Relaxed structures: ScPO4

In ScPO4, a fraction x of the Sc atoms was replaced by Y. Every composition used one cell of 12 atoms with 2 of these sites, and the atoms and the lattice relaxed.

ScPO4 (I41/amd), relaxed in PBE (SIESTA):
{"group": "I4_1/amd", "origin": 2, "cell": {"a": 6.642, "c": 5.849}, "sites": [["O", "16h", 0, 0.0689, 0.7042], ["P", "4a", 0, 0.25, 0.875], ["Sc", "4b", 0, 0.25, 0.375]]}

YScP2O8 (I-4m2), relaxed in PBE (SIESTA):
{"group": "I-4m2", "cell": {"a": 6.811, "c": 5.954}, "sites": [["O", "8i", 0, 0.1817, 0.3377], ["O", "8i", 0, 0.3253, 0.9199], ["P", "2b", 0, 0, 0.5], ["P", "2d", 0, 0.5, 0.75], ["Sc", "2c", 0, 0.5, 0.25], ["Y", "2a", 0, 0, 0]]}
